Relaxed structures: CaZnGa2

In CaZnGa2, every Zn atom was replaced by Al, Ni or In. Each began in the structure of CaZnGa2, and the atoms and the lattice relaxed within its symmetry.

CaZnGa2 (Cmcm), relaxed in PBEsol:
{"group": "Cmcm", "cell": {"a": 4.39, "b": 10.351, "c": 6.619}, "sites": [["Ca", "4c", 0, 0.0878, 0.75], ["Ga", "8f", 0, 0.3759, 0.5536], ["Zn", "4c", 0, 0.2054, 0.25]]}

CaZnGa2 (Cmcm), relaxed in r2SCAN+rVV10:
{"group": "Cmcm", "cell": {"a": 4.411, "b": 10.391, "c": 6.618}, "sites": [["Ca", "4c", 0, 0.0885, 0.75], ["Ga", "8f", 0, 0.3769, 0.5547], ["Zn", "4c", 0, 0.2058, 0.25]]}

CaAlGa2 (Cmcm), relaxed in PBEsol:
{"group": "Cmcm", "cell": {"a": 4.346, "b": 10.876, "c": 6.677}, "sites": [["Al", "4c", 0, 0.2059, 0.25], ["Ca", "4c", 0, 0.0818, 0.75], ["Ga", "8f", 0, 0.3805, 0.5525]]}

CaAlGa2 (Cmcm), relaxed in r2SCAN+rVV10:
{"group": "Cmcm", "cell": {"a": 4.338, "b": 10.953, "c": 6.696}, "sites": [["Al", "4c", 0, 0.2059, 0.25], ["Ca", "4c", 0, 0.0816, 0.75], ["Ga", "8f", 0, 0.3809, 0.5534]]}

CaInGa2 (Cmcm), unstable to distortion according to a learned potential, relaxed in PBEsol:
{"group": "Cmcm", "cell": {"a": 4.489, "b": 11.352, "c": 6.857}, "sites": [["Ca", "4c", 0, 0.079, 0.75], ["Ga", "8f", 0, 0.3906, 0.5536], ["In", "4c", 0, 0.2095, 0.25]]}

CaInGa2 (Cmcm), unstable to distortion according to a learned potential, relaxed in r2SCAN+rVV10:
{"group": "Cmcm", "cell": {"a": 4.476, "b": 11.428, "c": 6.879}, "sites": [["Ca", "4c", 0, 0.0783, 0.75], ["Ga", "8f", 0, 0.3919, 0.555], ["In", "4c", 0, 0.2102, 0.25]]}

CaNiGa2 (Cmcm), held on the lattice of CaZnGa2, relaxed in r2SCAN:
{"group": "Cmcm", "cell": {"a": 4.431, "b": 10.453, "c": 6.647}, "sites": [["Ca", "4c", 0, 0.0616, 0.75], ["Ga", "8f", 0, 0.3387, 0.5566], ["Ni", "4c", 0, 0.2123, 0.25]]}

CaNiGa2 (Cmcm), held on the lattice of CaZnGa2, relaxed in PBEsol:
{"group": "Cmcm", "cell": {"a": 4.39, "b": 10.351, "c": 6.619}, "sites": [["Ca", "4c", 0, 0.0633, 0.75], ["Ga", "8f", 0, 0.3418, 0.5556], ["Ni", "4c", 0, 0.2117, 0.25]]}

CaNiGa2 (Cmcm), held on the lattice of CaZnGa2, relaxed in r2SCAN+rVV10:
{"group": "Cmcm", "cell": {"a": 4.411, "b": 10.391, "c": 6.618}, "sites": [["Ca", "4c", 0, 0.0624, 0.75], ["Ga", "8f", 0, 0.3404, 0.5563], ["Ni", "4c", 0, 0.2121, 0.25]]}
